Relaxed structures: VPd12Ag3

One point defect at a time was put into VPd12Ag3: Pd vacancy (site 2 of 5); V-on-Ag antisite (site 1 of 2); Ag vacancy (site 2 of 2). The perfect cell has 32 atoms. Its lattice was held, and the atoms relaxed.

VPd12Ag3 (P4/mmm), relaxed in r2SCAN:
{"group": "P4/mmm", "cell": {"a": 3.93, "c": 15.698}, "sites": [["Ag", "1b", 0, 0, 0.5], ["Ag", "2g", 0, 0, 0.2461], ["Pd", "1c", 0.5, 0.5, 0], ["Pd", "1d", 0.5, 0.5, 0.5], ["Pd", "2h", 0.5, 0.5, 0.2449], ["Pd", "4i", 0, 0.5, 0.1156], ["Pd", "4i", 0, 0.5, 0.3731], ["V", "1a", 0, 0, 0]]}

VPd12Ag3 (P4/mmm), relaxed in PBEsol:
{"group": "P4/mmm", "cell": {"a": 3.897, "c": 15.554}, "sites": [["Ag", "1b", 0, 0, 0.5], ["Ag", "2g", 0, 0, 0.2466], ["Pd", "1c", 0.5, 0.5, 0], ["Pd", "1d", 0.5, 0.5, 0.5], ["Pd", "2h", 0.5, 0.5, 0.2457], ["Pd", "4i", 0, 0.5, 0.1167], ["Pd", "4i", 0, 0.5, 0.3734], ["V", "1a", 0, 0, 0]]}

VPd12Ag3 (P4/mmm), relaxed in r2SCAN+D3(BJ)-ATM:
{"group": "P4/mmm", "cell": {"a": 3.918, "c": 15.651}, "sites": [["Ag", "1b", 0, 0, 0.5], ["Ag", "2g", 0, 0, 0.2462], ["Pd", "1c", 0.5, 0.5, 0], ["Pd", "1d", 0.5, 0.5, 0.5], ["Pd", "2h", 0.5, 0.5, 0.2451], ["Pd", "4i", 0, 0.5, 0.1159], ["Pd", "4i", 0, 0.5, 0.3732], ["V", "1a", 0, 0, 0]]}

A neutral Pd vacancy (site 2 of 5) in VPd12Ag3 (P4/mmm), 32-atom cell, relaxed in r2SCAN:
{"group": "I4/mmm", "cell": {"a": 5.558, "c": 31.397}, "sites": [["Ag", "4c", 0, 0.5, 0], ["Ag", "8g", 0, 0.5, 0.1264], ["Pd", "2a", 0, 0, 0], ["Pd", "4e", 0, 0, 0.1271], ["Pd", "4e", 0, 0, 0.2502], ["Pd", "4e", 0, 0, 0.373], ["Pd", "16m", 0.248, 0.248, 0.4373], ["Pd", "16m", 0.2496, 0.2496, 0.192], ["V", "4d", 0, 0.5, 0.25]]}

A neutral Pd vacancy (site 2 of 5) in VPd12Ag3 (P4/mmm), 32-atom cell, relaxed in PBEsol:
{"group": "I4/mmm", "cell": {"a": 5.511, "c": 31.109}, "sites": [["Ag", "4c", 0, 0.5, 0], ["Ag", "8g", 0, 0.5, 0.1261], ["Pd", "2a", 0, 0, 0], ["Pd", "4e", 0, 0, 0.1266], ["Pd", "4e", 0, 0, 0.2502], ["Pd", "4e", 0, 0, 0.3735], ["Pd", "16m", 0.2479, 0.2479, 0.4375], ["Pd", "16m", 0.2497, 0.2497, 0.1915], ["V", "4d", 0, 0.5, 0.25]]}

A neutral Pd vacancy (site 2 of 5) in VPd12Ag3 (P4/mmm), 32-atom cell, relaxed in r2SCAN+D3(BJ)-ATM:
{"group": "I4/mmm", "cell": {"a": 5.541, "c": 31.302}, "sites": [["Ag", "4c", 0, 0.5, 0], ["Ag", "8g", 0, 0.5, 0.1263], ["Pd", "2a", 0, 0, 0], ["Pd", "4e", 0, 0, 0.1269], ["Pd", "4e", 0, 0, 0.2502], ["Pd", "4e", 0, 0, 0.3731], ["Pd", "16m", 0.2477, 0.2477, 0.4375], ["Pd", "16m", 0.2496, 0.2496, 0.1919], ["V", "4d", 0, 0.5, 0.25]]}

A neutral V-on-Ag antisite (site 1 of 2) in VPd12Ag3 (P4/mmm), 32-atom cell, spin-polarized, relaxed in r2SCAN:
{"group": "I4/mmm", "cell": {"a": 5.558, "c": 31.397}, "sites": [["Ag", "2b", 0, 0, 0.5], ["Ag", "4e", 0, 0, 0.1263], ["Ag", "4e", 0, 0, 0.3747], ["Pd", "4c", 0, 0.5, 0], ["Pd", "4d", 0, 0.5, 0.25], ["Pd", "8g", 0, 0.5, 0.1261], ["Pd", "16m", 0.2454, 0.2454, 0.0615], ["Pd", "16m", 0.2496, 0.2496, 0.3089], ["V", "2a", 0, 0, 0], ["V", "4e", 0, 0, 0.2497]]}

A neutral V-on-Ag antisite (site 1 of 2) in VPd12Ag3 (P4/mmm), 32-atom cell, spin-polarized, relaxed in PBEsol:
{"group": "I4/mmm", "cell": {"a": 5.511, "c": 31.109}, "sites": [["Ag", "2b", 0, 0, 0.5], ["Ag", "4e", 0, 0, 0.1264], ["Ag", "4e", 0, 0, 0.3748], ["Pd", "4c", 0, 0.5, 0], ["Pd", "4d", 0, 0.5, 0.25], ["Pd", "8g", 0, 0.5, 0.126], ["Pd", "16m", 0.2449, 0.2449, 0.0611], ["Pd", "16m", 0.2494, 0.2494, 0.3087], ["V", "2a", 0, 0, 0], ["V", "4e", 0, 0, 0.2496]]}

A neutral V-on-Ag antisite (site 1 of 2) in VPd12Ag3 (P4/mmm), 32-atom cell, spin-polarized, relaxed in r2SCAN+D3(BJ)-ATM:
{"group": "I4/mmm", "cell": {"a": 5.541, "c": 31.302}, "sites": [["Ag", "2b", 0, 0, 0.5], ["Ag", "4e", 0, 0, 0.1263], ["Ag", "4e", 0, 0, 0.3747], ["Pd", "4c", 0, 0.5, 0], ["Pd", "4d", 0, 0.5, 0.25], ["Pd", "8g", 0, 0.5, 0.1261], ["Pd", "16m", 0.2455, 0.2455, 0.0615], ["Pd", "16m", 0.2496, 0.2496, 0.309], ["V", "2a", 0, 0, 0], ["V", "4e", 0, 0, 0.2497]]}

A neutral Ag vacancy (site 2 of 2) in VPd12Ag3 (P4/mmm), 32-atom cell, relaxed in r2SCAN:
{"group": "I4mm", "cell": {"a": 5.558, "c": 31.397}, "sites": [["Ag", "2a", 0, 0, 0.2489], ["Ag", "2a", 0, 0, 0.3769], ["Ag", "2a", 0, 0, 0.6231], ["Ag", "2a", 0, 0, 0.7478], ["Ag", "2a", 0, 0, 0.8772], ["Pd", "4b", 0, 0.5, 0.0016], ["Pd", "4b", 0, 0.5, 0.1223], ["Pd", "4b", 0, 0.5, 0.2481], ["Pd", "4b", 0, 0.5, 0.3778], ["Pd", "8c", 0.2458, 0.2458, 0.1841], ["Pd", "8c", 0.2475, 0.2475, 0.0599], ["Pd", "8c", 0.2495, 0.2495, 0.8126], ["Pd", "8c", 0.2496, 0.2496, 0.4433], ["V", "2a", 0, 0, 0.0013], ["V", "2a", 0, 0, 0.5024]]}

A neutral Ag vacancy (site 2 of 2) in VPd12Ag3 (P4/mmm), 32-atom cell, relaxed in PBEsol:
{"group": "I4mm", "cell": {"a": 5.511, "c": 31.109}, "sites": [["Ag", "2a", 0, 0, 0.249], ["Ag", "2a", 0, 0, 0.3766], ["Ag", "2a", 0, 0, 0.6234], ["Ag", "2a", 0, 0, 0.7478], ["Ag", "2a", 0, 0, 0.8769], ["Pd", "4b", 0, 0.5, 0.0015], ["Pd", "4b", 0, 0.5, 0.1228], ["Pd", "4b", 0, 0.5, 0.2482], ["Pd", "4b", 0, 0.5, 0.3773], ["Pd", "8c", 0.2457, 0.2457, 0.1843], ["Pd", "8c", 0.2473, 0.2473, 0.0604], ["Pd", "8c", 0.2495, 0.2495, 0.8125], ["Pd", "8c", 0.2497, 0.2497, 0.4427], ["V", "2a", 0, 0, 0.0013], ["V", "2a", 0, 0, 0.5022]]}

A neutral Ag vacancy (site 2 of 2) in VPd12Ag3 (P4/mmm), 32-atom cell, relaxed in r2SCAN+D3(BJ)-ATM:
{"group": "I4mm", "cell": {"a": 5.541, "c": 31.302}, "sites": [["Ag", "2a", 0, 0, 0.2489], ["Ag", "2a", 0, 0, 0.3768], ["Ag", "2a", 0, 0, 0.6231], ["Ag", "2a", 0, 0, 0.7477], ["Ag", "2a", 0, 0, 0.8771], ["Pd", "4b", 0, 0.5, 0.0016], ["Pd", "4b", 0, 0.5, 0.1224], ["Pd", "4b", 0, 0.5, 0.2481], ["Pd", "4b", 0, 0.5, 0.3777], ["Pd", "8c", 0.2456, 0.2456, 0.1841], ["Pd", "8c", 0.2473, 0.2473, 0.0601], ["Pd", "8c", 0.2495, 0.2495, 0.8126], ["Pd", "8c", 0.2496, 0.2496, 0.4432], ["V", "2a", 0, 0, 0.0013], ["V", "2a", 0, 0, 0.5023]]}
